Relaxed structures: Ga3AlN4

A uniaxial stress strained Ga3AlN4 along [0001]. Positive strain is tensile. The atoms and the rest of the lattice relaxed, so that the only stress is the imposed one.

Ga3AlN4 (P3m1), relaxed in PBE (VASP):
{"group": "P3m1", "cell": {"a": 3.195, "c": 10.388}, "sites": [["Al", "1b", "1/3", "2/3", 0.9989], ["Ga", "1b", "1/3", "2/3", 0.4994], ["Ga", "1c", "2/3", "1/3", 0.2463], ["Ga", "1c", "2/3", "1/3", 0.7529], ["N", "1b", "1/3", "2/3", 0.1824], ["N", "1b", "1/3", "2/3", 0.6897], ["N", "1c", "2/3", "1/3", 0.4366], ["N", "1c", "2/3", "1/3", 0.9438]]}

Ga3AlN4 (P3m1), relaxed in PBEsol (GPAW):
{"group": "P3m1", "cell": {"a": 3.2, "c": 10.388}, "sites": [["Al", "1b", "1/3", "2/3", 0.9988], ["Ga", "1b", "1/3", "2/3", 0.4994], ["Ga", "1c", "2/3", "1/3", 0.2459], ["Ga", "1c", "2/3", "1/3", 0.7535], ["N", "1b", "1/3", "2/3", 0.1813], ["N", "1b", "1/3", "2/3", 0.69], ["N", "1c", "2/3", "1/3", 0.4363], ["N", "1c", "2/3", "1/3", 0.9449]]}

Ga3AlN4 (P3m1), -1% uniaxial strain along [0001], relaxed in PBE (VASP):
{"group": "P3m1", "cell": {"a": 3.201, "c": 10.284}, "sites": [["Al", "1b", "1/3", "2/3", 0.9984], ["Ga", "1b", "1/3", "2/3", 0.4989], ["Ga", "1c", "2/3", "1/3", 0.2458], ["Ga", "1c", "2/3", "1/3", 0.7524], ["N", "1b", "1/3", "2/3", 0.1829], ["N", "1b", "1/3", "2/3", 0.6902], ["N", "1c", "2/3", "1/3", 0.4371], ["N", "1c", "2/3", "1/3", 0.9442]]}

Ga3AlN4 (P3m1), -1% uniaxial strain along [0001], relaxed in PBEsol (GPAW):
{"group": "P3m1", "cell": {"a": 3.207, "c": 10.284}, "sites": [["Al", "1b", "1/3", "2/3", 0.9982], ["Ga", "1b", "1/3", "2/3", 0.4988], ["Ga", "1c", "2/3", "1/3", 0.2452], ["Ga", "1c", "2/3", "1/3", 0.753], ["N", "1b", "1/3", "2/3", 0.1819], ["N", "1b", "1/3", "2/3", 0.6906], ["N", "1c", "2/3", "1/3", 0.4369], ["N", "1c", "2/3", "1/3", 0.9455]]}

Ga3AlN4 (P3m1), +1% uniaxial strain along [0001], relaxed in PBE (VASP):
{"group": "P3m1", "cell": {"a": 3.19, "c": 10.492}, "sites": [["Al", "1b", "1/3", "2/3", 0.9994], ["Ga", "1b", "1/3", "2/3", 0.4998], ["Ga", "1c", "2/3", "1/3", 0.2468], ["Ga", "1c", "2/3", "1/3", 0.7533], ["N", "1b", "1/3", "2/3", 0.182], ["N", "1b", "1/3", "2/3", 0.6893], ["N", "1c", "2/3", "1/3", 0.4362], ["N", "1c", "2/3", "1/3", 0.9434]]}

Ga3AlN4 (P3m1), +1% uniaxial strain along [0001], relaxed in PBEsol (GPAW):
{"group": "P3m1", "cell": {"a": 3.193, "c": 10.492}, "sites": [["Al", "1b", "1/3", "2/3", 0.9993], ["Ga", "1b", "1/3", "2/3", 0.5], ["Ga", "1c", "2/3", "1/3", 0.2465], ["Ga", "1c", "2/3", "1/3", 0.754], ["N", "1b", "1/3", "2/3", 0.1809], ["N", "1b", "1/3", "2/3", 0.6894], ["N", "1c", "2/3", "1/3", 0.4358], ["N", "1c", "2/3", "1/3", 0.9443]]}

Ga3AlN4 (P3m1), +2% uniaxial strain along [0001], relaxed in PBE (VASP):
{"group": "P3m1", "cell": {"a": 3.185, "c": 10.596}, "sites": [["Al", "1b", "1/3", "2/3", 0.9997], ["Ga", "1b", "1/3", "2/3", 0.5002], ["Ga", "1c", "2/3", "1/3", 0.2471], ["Ga", "1c", "2/3", "1/3", 0.7536], ["N", "1b", "1/3", "2/3", 0.1816], ["N", "1b", "1/3", "2/3", 0.6889], ["N", "1c", "2/3", "1/3", 0.4358], ["N", "1c", "2/3", "1/3", 0.9431]]}

Ga3AlN4 (P3m1), +2% uniaxial strain along [0001], relaxed in PBEsol (GPAW):
{"group": "P3m1", "cell": {"a": 3.187, "c": 10.595}, "sites": [["Al", "1b", "1/3", "2/3", 0.9997], ["Ga", "1b", "1/3", "2/3", 0.5004], ["Ga", "1c", "2/3", "1/3", 0.247], ["Ga", "1c", "2/3", "1/3", 0.7544], ["N", "1b", "1/3", "2/3", 0.1805], ["N", "1b", "1/3", "2/3", 0.6889], ["N", "1c", "2/3", "1/3", 0.4353], ["N", "1c", "2/3", "1/3", 0.9438]]}

Ga3AlN4 (P3m1), +2% uniaxial strain along [0001], other dimensions held, relaxed in PBE (VASP):
{"group": "P3m1", "cell": {"a": 3.195, "c": 10.596}, "sites": [["Al", "1b", "1/3", "2/3", 0.9996], ["Ga", "1b", "1/3", "2/3", 0.5], ["Ga", "1c", "2/3", "1/3", 0.247], ["Ga", "1c", "2/3", "1/3", 0.7535], ["N", "1b", "1/3", "2/3", 0.1817], ["N", "1b", "1/3", "2/3", 0.6891], ["N", "1c", "2/3", "1/3", 0.4359], ["N", "1c", "2/3", "1/3", 0.9432]]}

Ga3AlN4 (P3m1), +2% uniaxial strain along [0001], other dimensions held, relaxed in PBEsol (GPAW):
{"group": "P3m1", "cell": {"a": 3.2, "c": 10.595}, "sites": [["Al", "1b", "1/3", "2/3", 0.9996], ["Ga", "1b", "1/3", "2/3", 0.5002], ["Ga", "1c", "2/3", "1/3", 0.2468], ["Ga", "1c", "2/3", "1/3", 0.7541], ["N", "1b", "1/3", "2/3", 0.1807], ["N", "1b", "1/3", "2/3", 0.6891], ["N", "1c", "2/3", "1/3", 0.4356], ["N", "1c", "2/3", "1/3", 0.9439]]}
